Relaxed structures: Ru6CoAg

In Ru6CoAg, one Ag atom in 4 was replaced by Zn, Cd or Au. All runs used one cell of 32 atoms, in which the atoms and the lattice relaxed.

Ru6CoAg (P4/mmm), relaxed in r2SCAN+SOC:
{"group": "P4/mmm", "cell": {"a": 3.773, "c": 7.584}, "sites": [["Ag", "1d", 0.5, 0.5, 0.5], ["Co", "1c", 0.5, 0.5, 0], ["Ru", "1a", 0, 0, 0], ["Ru", "1b", 0, 0, 0.5], ["Ru", "4i", 0, 0.5, 0.2362]]}

Ru6CoAg (P4/mmm), relaxed in HSE12s:
{"group": "P4/mmm", "cell": {"a": 3.737, "c": 7.521}, "sites": [["Ag", "1d", 0.5, 0.5, 0.5], ["Co", "1c", 0.5, 0.5, 0], ["Ru", "1a", 0, 0, 0], ["Ru", "1b", 0, 0, 0.5], ["Ru", "4i", 0, 0.5, 0.2357]]}

Zn substituting for Ag in Ru6CoAg (P4/mmm), 1 in 4, relaxed in r2SCAN:
{"group": "I4/mmm", "cell": {"a": 7.53, "c": 15.139}, "sites": [["Ag", "2b", 0, 0, 0.5], ["Ag", "4c", 0, 0.5, 0], ["Co", "4d", 0, 0.5, 0.25], ["Co", "4e", 0, 0, 0.2492], ["Ru", "8f", 0.25, 0.25, 0.25], ["Ru", "8h", 0.247, 0.247, 0], ["Ru", "16n", 0, 0.2476, 0.1306], ["Ru", "16n", 0, 0.2499, 0.3677], ["Zn", "2a", 0, 0, 0]]}

Zn substituting for Ag in Ru6CoAg (P4/mmm), 1 in 4, relaxed in PBEsol:
{"group": "I4/mmm", "cell": {"a": 7.493, "c": 15.073}, "sites": [["Ag", "2b", 0, 0, 0.5], ["Ag", "4c", 0, 0.5, 0], ["Co", "4d", 0, 0.5, 0.25], ["Co", "4e", 0, 0, 0.2492], ["Ru", "8f", 0.25, 0.25, 0.25], ["Ru", "8h", 0.2474, 0.2474, 0], ["Ru", "16n", 0, 0.2478, 0.1304], ["Ru", "16n", 0, 0.25, 0.3681], ["Zn", "2a", 0, 0, 0]]}

Zn substituting for Ag in Ru6CoAg (P4/mmm), 1 in 4, relaxed in r2SCAN+SOC:
{"group": "I4/mmm", "cell": {"a": 7.529, "c": 15.144}, "sites": [["Ag", "2b", 0, 0, 0.5], ["Ag", "4c", 0, 0.5, 0], ["Co", "4d", 0, 0.5, 0.25], ["Co", "4e", 0, 0, 0.2494], ["Ru", "8f", 0.25, 0.25, 0.25], ["Ru", "8h", 0.2468, 0.2468, 0], ["Ru", "16n", 0, 0.2477, 0.1307], ["Ru", "16n", 0, 0.25, 0.3677], ["Zn", "2a", 0, 0, 0]]}

Zn substituting for Ag in Ru6CoAg (P4/mmm), 1 in 4, relaxed in HSE06:
{"group": "I4/mmm", "cell": {"a": 7.485, "c": 15.046}, "sites": [["Ag", "2b", 0, 0, 0.5], ["Ag", "4c", 0, 0.5, 0], ["Co", "4d", 0, 0.5, 0.25], ["Co", "4e", 0, 0, 0.2491], ["Ru", "8f", 0.25, 0.25, 0.25], ["Ru", "8h", 0.2473, 0.2473, 0], ["Ru", "16n", 0, 0.2479, 0.1309], ["Ru", "16n", 0, 0.25, 0.3673], ["Zn", "2a", 0, 0, 0]]}

Cd substituting for Ag in Ru6CoAg (P4/mmm), 1 in 4, relaxed in r2SCAN:
{"group": "I4/mmm", "cell": {"a": 7.559, "c": 15.194}, "sites": [["Ag", "2b", 0, 0, 0.5], ["Ag", "4c", 0, 0.5, 0], ["Cd", "2a", 0, 0, 0], ["Co", "4d", 0, 0.5, 0.25], ["Co", "4e", 0, 0, 0.2494], ["Ru", "8f", 0.25, 0.25, 0.25], ["Ru", "8h", 0.2471, 0.2471, 0.5], ["Ru", "16n", 0, 0.2505, 0.368], ["Ru", "16n", 0, 0.2518, 0.1329]]}

Cd substituting for Ag in Ru6CoAg (P4/mmm), 1 in 4, relaxed in PBEsol:
{"group": "I4/mmm", "cell": {"a": 7.521, "c": 15.125}, "sites": [["Ag", "2b", 0, 0, 0.5], ["Ag", "4c", 0, 0.5, 0], ["Cd", "2a", 0, 0, 0], ["Co", "4d", 0, 0.5, 0.25], ["Co", "4e", 0, 0, 0.2494], ["Ru", "8f", 0.25, 0.25, 0.25], ["Ru", "8h", 0.2472, 0.2472, 0.5], ["Ru", "16n", 0, 0.2504, 0.3683], ["Ru", "16n", 0, 0.2518, 0.1325]]}

Cd substituting for Ag in Ru6CoAg (P4/mmm), 1 in 4, relaxed in r2SCAN+SOC:
{"group": "I4/mmm", "cell": {"a": 7.558, "c": 15.199}, "sites": [["Ag", "2b", 0, 0, 0.5], ["Ag", "4c", 0, 0.5, 0], ["Cd", "2a", 0, 0, 0], ["Co", "4d", 0, 0.5, 0.25], ["Co", "4e", 0, 0, 0.2496], ["Ru", "8f", 0.25, 0.25, 0.25], ["Ru", "8h", 0.2473, 0.2473, 0.5], ["Ru", "16n", 0, 0.2505, 0.368], ["Ru", "16n", 0, 0.2517, 0.1329]]}

Cd substituting for Ag in Ru6CoAg (P4/mmm), 1 in 4, relaxed in HSE06:
{"group": "I4/mmm", "cell": {"a": 7.513, "c": 15.1}, "sites": [["Ag", "2b", 0, 0, 0.5], ["Ag", "4c", 0, 0.5, 0], ["Cd", "2a", 0, 0, 0], ["Co", "4d", 0, 0.5, 0.25], ["Co", "4e", 0, 0, 0.2494], ["Ru", "8f", 0.25, 0.25, 0.25], ["Ru", "8h", 0.2467, 0.2467, 0.5], ["Ru", "16n", 0, 0.2508, 0.3678], ["Ru", "16n", 0, 0.2518, 0.1333]]}

Au substituting for Ag in Ru6CoAg (P4/mmm), 1 in 4, relaxed in r2SCAN:
{"group": "I4/mmm", "cell": {"a": 7.55, "c": 15.163}, "sites": [["Ag", "2b", 0, 0, 0.5], ["Ag", "4c", 0, 0.5, 0], ["Au", "2a", 0, 0, 0], ["Co", "4d", 0, 0.5, 0.25], ["Co", "4e", 0, 0, 0.2505], ["Ru", "8f", 0.25, 0.25, 0.25], ["Ru", "8h", 0.2498, 0.2498, 0.5], ["Ru", "16n", 0, 0.2499, 0.1318], ["Ru", "16n", 0, 0.25, 0.3682]]}

Au substituting for Ag in Ru6CoAg (P4/mmm), 1 in 4, relaxed in PBEsol:
{"group": "I4/mmm", "cell": {"a": 7.514, "c": 15.093}, "sites": [["Ag", "2b", 0, 0, 0.5], ["Ag", "4c", 0, 0.5, 0], ["Au", "2a", 0, 0, 0], ["Co", "4d", 0, 0.5, 0.25], ["Co", "4e", 0, 0, 0.2505], ["Ru", "8f", 0.25, 0.25, 0.25], ["Ru", "8h", 0.2497, 0.2497, 0.5], ["Ru", "16n", 0, 0.2499, 0.1314], ["Ru", "16n", 0, 0.25, 0.3685]]}

Au substituting for Ag in Ru6CoAg (P4/mmm), 1 in 4, relaxed in r2SCAN+SOC:
{"group": "I4/mmm", "cell": {"a": 7.55, "c": 15.165}, "sites": [["Ag", "2b", 0, 0, 0.5], ["Ag", "4c", 0, 0.5, 0], ["Au", "2a", 0, 0, 0], ["Co", "4d", 0, 0.5, 0.25], ["Co", "4e", 0, 0, 0.2505], ["Ru", "8f", 0.25, 0.25, 0.25], ["Ru", "8h", 0.25, 0.25, 0.5], ["Ru", "16n", 0, 0.2498, 0.1318], ["Ru", "16n", 0, 0.2499, 0.3682]]}

Au substituting for Ag in Ru6CoAg (P4/mmm), 1 in 4, relaxed in HSE06:
{"group": "I4/mmm", "cell": {"a": 7.501, "c": 15.075}, "sites": [["Ag", "2b", 0, 0, 0.5], ["Ag", "4c", 0, 0.5, 0], ["Au", "2a", 0, 0, 0], ["Co", "4d", 0, 0.5, 0.25], ["Co", "4e", 0, 0, 0.2503], ["Ru", "8f", 0.25, 0.25, 0.25], ["Ru", "8h", 0.2499, 0.2499, 0.5], ["Ru", "16n", 0, 0.2498, 0.132], ["Ru", "16n", 0, 0.2499, 0.3679]]}

Au substituting for Ag in Ru6CoAg (P4/mmm), 1 in 4, relaxed in HSE12s:
{"group": "I4/mmm", "cell": {"a": 7.475, "c": 15.045}, "sites": [["Ag", "2b", 0, 0, 0.5], ["Ag", "4c", 0, 0.5, 0], ["Au", "2a", 0, 0, 0], ["Co", "4d", 0, 0.5, 0.25], ["Co", "4e", 0, 0, 0.2502], ["Ru", "8f", 0.25, 0.25, 0.25], ["Ru", "8h", 0.2499, 0.2499, 0.5], ["Ru", "16n", 0, 0.2497, 0.132], ["Ru", "16n", 0, 0.2499, 0.3679]]}
